Relaxed structures: AlSb

In AlSb, every Al atom was replaced by B, Ga or In. Each began in the structure of AlSb, and the atoms and the lattice relaxed within its symmetry.

AlSb (P4/nmm), unstable to distortion according to a learned potential, relaxed in rev-vdW-DF2 (Quantum ESPRESSO):
{"group": "P4/nmm", "origin": 2, "cell": {"a": 3.136, "c": 9.384}, "sites": [["Al", "2c", 0.25, 0.25, 0.0957], ["Sb", "2c", 0.25, 0.25, 0.6732]]}

AlSb (P4/nmm), unstable to distortion according to a learned potential, relaxed in optB88-vdW (VASP):
{"group": "P4/nmm", "origin": 2, "cell": {"a": 3.159, "c": 9.489}, "sites": [["Al", "2c", 0.25, 0.25, 0.0941], ["Sb", "2c", 0.25, 0.25, 0.6749]]}

AlSb (P4/nmm), unstable to distortion according to a learned potential, relaxed in LDA (CP2K):
{"group": "P4/nmm", "origin": 2, "cell": {"a": 3.084, "c": 9.239}, "sites": [["Al", "2c", 0.25, 0.25, 0.096], ["Sb", "2c", 0.25, 0.25, 0.6727]]}

BSb (P4/nmm), unstable to distortion according to a learned potential, relaxed in rev-vdW-DF2 (Quantum ESPRESSO):
{"group": "P4/nmm", "origin": 2, "cell": {"a": 2.862, "c": 8.872}, "sites": [["B", "2c", 0.25, 0.25, 0.97], ["Sb", "2c", 0.25, 0.25, 0.7085]]}

BSb (P4/nmm), unstable to distortion according to a learned potential, relaxed in LDA (CP2K):
{"group": "P4/nmm", "origin": 2, "cell": {"a": 2.825, "c": 8.74}, "sites": [["B", "2c", 0.25, 0.25, 0.9695], ["Sb", "2c", 0.25, 0.25, 0.7076]]}

GaSb (P4/nmm), unstable to distortion according to a learned potential, relaxed in rev-vdW-DF2 (Quantum ESPRESSO):
{"group": "P4/nmm", "origin": 2, "cell": {"a": 3.208, "c": 9.221}, "sites": [["Ga", "2c", 0.25, 0.25, 0.1052], ["Sb", "2c", 0.25, 0.25, 0.6558]]}

GaSb (P4/nmm), unstable to distortion according to a learned potential, relaxed in LDA (CP2K):
{"group": "P4/nmm", "origin": 2, "cell": {"a": 3.167, "c": 8.976}, "sites": [["Ga", "2c", 0.25, 0.25, 0.1011], ["Sb", "2c", 0.25, 0.25, 0.6588]]}

InSb (P4/nmm), unstable to distortion according to a learned potential, relaxed in rev-vdW-DF2 (Quantum ESPRESSO):
{"group": "P4/nmm", "origin": 2, "cell": {"a": 3.282, "c": 10.268}, "sites": [["In", "2c", 0.25, 0.25, 0.1255], ["Sb", "2c", 0.25, 0.25, 0.6379]]}

InSb (P4/nmm), unstable to distortion according to a learned potential, relaxed in optB88-vdW (VASP):
{"group": "P4/nmm", "origin": 2, "cell": {"a": 3.272, "c": 10.723}, "sites": [["In", "2c", 0.25, 0.25, 0.1299], ["Sb", "2c", 0.25, 0.25, 0.6358]]}

InSb (P4/nmm), unstable to distortion according to a learned potential, relaxed in LDA (CP2K):
{"group": "P4/nmm", "origin": 2, "cell": {"a": 3.232, "c": 9.983}, "sites": [["In", "2c", 0.25, 0.25, 0.1207], ["Sb", "2c", 0.25, 0.25, 0.6422]]}

GaSb (P4/nmm), held on the lattice of AlSb, relaxed in rev-vdW-DF2 (Quantum ESPRESSO):
{"group": "P4/nmm", "origin": 2, "cell": {"a": 3.136, "c": 9.385}, "sites": [["Ga", "2c", 0.25, 0.25, 0.1039], ["Sb", "2c", 0.25, 0.25, 0.6563]]}

GaSb (P4/nmm), held on the lattice of AlSb, relaxed in LDA (CP2K):
{"group": "P4/nmm", "origin": 2, "cell": {"a": 3.084, "c": 9.239}, "sites": [["Ga", "2c", 0.25, 0.25, 0.1004], ["Sb", "2c", 0.25, 0.25, 0.6585]]}
